Relaxed structures: GdPd3

Films of GdPd3 with (111) faces were cut to different thicknesses. Each has the bulk's composition, and bare surfaces. The in-plane lattice was held at the bulk's, and all atoms relaxed.

GdPd3 (Pm-3m), spin-polarized, relaxed in PBEsol (VASP):
{"group": "Pm-3m", "cell": {"a": 4.075}, "sites": [["Gd", "1a", 0, 0, 0], ["Pd", "3c", 0, 0.5, 0.5]]}

The (111) surface of GdPd3 (Pm-3m), 4.7 Å film, spin-polarized, relaxed in PBEsol (VASP):
8
Lattice="5.7622 0 0 -2.8811 4.9902 0 0 0 15.3524" pbc="T T F"
Gd 2.881 1.663 6.373
Pd 0 1.7 6.603
Pd -1.409 4.14 6.603
Pd 1.409 4.14 6.603
Pd 1.472 0.85 8.749
Pd 4.29 0.85 8.749
Pd 2.881 3.29 8.749
Gd 0 3.327 8.979

The (111) surface of GdPd3 (Pm-3m), 7.1 Å film, spin-polarized, relaxed in PBEsol (VASP):
12
Lattice="5.7622 0 0 -2.8811 4.9902 0 0 0 17.7048" pbc="T T F"
Gd 2.881 1.663 6.44
Pd 0 1.642 6.574
Pd -1.459 4.169 6.574
Pd 1.459 4.169 6.574
Pd 1.441 0.832 8.852
Pd 4.322 0.832 8.852
Gd 0 3.327 8.852
Pd 2.881 3.327 8.852
Pd 2.881 0.021 11.131
Pd 1.459 2.485 11.131
Pd 4.303 2.485 11.131
Gd 0 0 11.265

The (111) surface of GdPd3 (Pm-3m), 9.4 Å film, spin-polarized, relaxed in PBEsol (VASP):
16
Lattice="5.7622 0 0 -2.8811 4.9902 0 0 0 20.0572" pbc="T T F"
Gd 2.881 1.663 6.433
Pd 0 1.645 6.586
Pd -1.456 4.168 6.586
Pd 1.456 4.168 6.586
Pd 1.465 0.846 8.84
Pd 4.298 0.846 8.84
Pd 2.881 3.299 8.84
Gd 0 3.327 8.875
Gd 0 0 11.182
Pd 2.881 0.028 11.217
Pd 1.465 2.481 11.217
Pd 4.298 2.481 11.217
Pd 0 1.682 13.472
Pd -1.425 4.149 13.472
Pd 1.425 4.149 13.472
Gd 2.881 1.663 13.624
